Relaxed structures: Mg2ScZrAu2Ag2

In Mg2ScZrAu2Ag2, one Zr atom in 4 was replaced by Na, Hf or Ta. All runs used one cell of 32 atoms, in which the atoms and the lattice relaxed.

Mg2ScZrAu2Ag2 (P-4m2), relaxed in PBEsol (VASP):
{"group": "P-4m2", "cell": {"a": 4.698, "c": 6.615}, "sites": [["Ag", "2g", 0, 0.5, 0.2488], ["Au", "2g", 0, 0.5, 0.7455], ["Mg", "1b", 0.5, 0.5, 0], ["Mg", "1d", 0, 0, 0.5], ["Sc", "1a", 0, 0, 0], ["Zr", "1c", 0.5, 0.5, 0.5]]}

Na substituting for Zr in Mg2ScZrAu2Ag2 (P-4m2), 1 in 4, relaxed in r2SCAN (VASP):
{"group": "I-4m2", "cell": {"a": 9.451, "c": 13.406}, "sites": [["Ag", "8i", 0, 0.2484, 0.1225], ["Ag", "8i", 0, 0.2502, 0.624], ["Au", "8i", 0, 0.2376, 0.3802], ["Au", "8i", 0, 0.2498, 0.8727], ["Mg", "2a", 0, 0, 0], ["Mg", "2b", 0, 0, 0.5], ["Mg", "4f", 0, 0.5, 0.0008], ["Mg", "8h", 0.2479, 0.2521, 0.25], ["Na", "2c", 0, 0.5, 0.25], ["Sc", "8g", 0.2488, 0.2488, 0], ["Zr", "2d", 0, 0.5, 0.75], ["Zr", "4e", 0, 0, 0.2487]]}

Na substituting for Zr in Mg2ScZrAu2Ag2 (P-4m2), 1 in 4, relaxed in PBEsol (VASP):
{"group": "I-4m2", "cell": {"a": 9.387, "c": 13.31}, "sites": [["Ag", "8i", 0, 0.2469, 0.1219], ["Ag", "8i", 0, 0.2503, 0.6242], ["Au", "8i", 0, 0.2378, 0.3804], ["Au", "8i", 0, 0.2498, 0.8731], ["Mg", "2a", 0, 0, 0], ["Mg", "2b", 0, 0, 0.5], ["Mg", "4f", 0, 0.5, 0.0012], ["Mg", "8h", 0.2477, 0.2523, 0.25], ["Na", "2c", 0, 0.5, 0.25], ["Sc", "8g", 0.2491, 0.2491, 0], ["Zr", "2d", 0, 0.5, 0.75], ["Zr", "4e", 0, 0, 0.249]]}

Hf substituting for Zr in Mg2ScZrAu2Ag2 (P-4m2), 1 in 4, relaxed in r2SCAN (VASP):
{"group": "I-4m2", "cell": {"a": 9.458, "c": 13.308}, "sites": [["Ag", "8i", 0, 0.2498, 0.6242], ["Ag", "8i", 0, 0.2522, 0.1256], ["Au", "8i", 0, 0.2498, 0.8725], ["Au", "8i", 0, 0.2531, 0.3706], ["Hf", "2c", 0, 0.5, 0.25], ["Mg", "2a", 0, 0, 0], ["Mg", "2b", 0, 0, 0.5], ["Mg", "4f", 0, 0.5, 0], ["Mg", "8h", 0.2497, 0.2503, 0.75], ["Sc", "8g", 0.2499, 0.2499, 0], ["Zr", "2d", 0, 0.5, 0.75], ["Zr", "4e", 0, 0, 0.2501]]}

Hf substituting for Zr in Mg2ScZrAu2Ag2 (P-4m2), 1 in 4, relaxed in PBEsol (VASP):
{"group": "I-4m2", "cell": {"a": 9.392, "c": 13.214}, "sites": [["Ag", "8i", 0, 0.2498, 0.6242], ["Ag", "8i", 0, 0.2519, 0.1256], ["Au", "8i", 0, 0.2498, 0.873], ["Au", "8i", 0, 0.2527, 0.3712], ["Hf", "2c", 0, 0.5, 0.25], ["Mg", "2a", 0, 0, 0], ["Mg", "2b", 0, 0, 0.5], ["Mg", "4f", 0, 0.5, 0.5002], ["Mg", "8h", 0.2496, 0.2504, 0.75], ["Sc", "8g", 0.25, 0.25, 0], ["Zr", "2d", 0, 0.5, 0.75], ["Zr", "4e", 0, 0, 0.2501]]}

Ta substituting for Zr in Mg2ScZrAu2Ag2 (P-4m2), 1 in 4, relaxed in r2SCAN (VASP):
{"group": "I-4m2", "cell": {"a": 9.445, "c": 13.264}, "sites": [["Ag", "8i", 0, 0.2508, 0.6245], ["Ag", "8i", 0, 0.2549, 0.1272], ["Au", "8i", 0, 0.25, 0.8725], ["Au", "8i", 0, 0.2575, 0.3684], ["Mg", "2a", 0, 0, 0], ["Mg", "2b", 0, 0, 0.5], ["Mg", "4f", 0, 0.5, 0.0008], ["Mg", "8h", 0.2498, 0.2502, 0.25], ["Sc", "8g", 0.25, 0.25, 0.5], ["Ta", "2c", 0, 0.5, 0.25], ["Zr", "2d", 0, 0.5, 0.75], ["Zr", "4e", 0, 0, 0.2505]]}

Ta substituting for Zr in Mg2ScZrAu2Ag2 (P-4m2), 1 in 4, relaxed in PBEsol (VASP):
{"group": "I-4m2", "cell": {"a": 9.378, "c": 13.175}, "sites": [["Ag", "8i", 0, 0.2507, 0.6245], ["Ag", "8i", 0, 0.2547, 0.1272], ["Au", "8i", 0, 0.25, 0.8729], ["Au", "8i", 0, 0.257, 0.369], ["Mg", "2a", 0, 0, 0], ["Mg", "2b", 0, 0, 0.5], ["Mg", "4f", 0, 0.5, 0.0006], ["Mg", "8h", 0.25, 0.25, 0.75], ["Sc", "8g", 0.2499, 0.2499, 0.5], ["Ta", "2c", 0, 0.5, 0.25], ["Zr", "2d", 0, 0.5, 0.75], ["Zr", "4e", 0, 0, 0.2505]]}
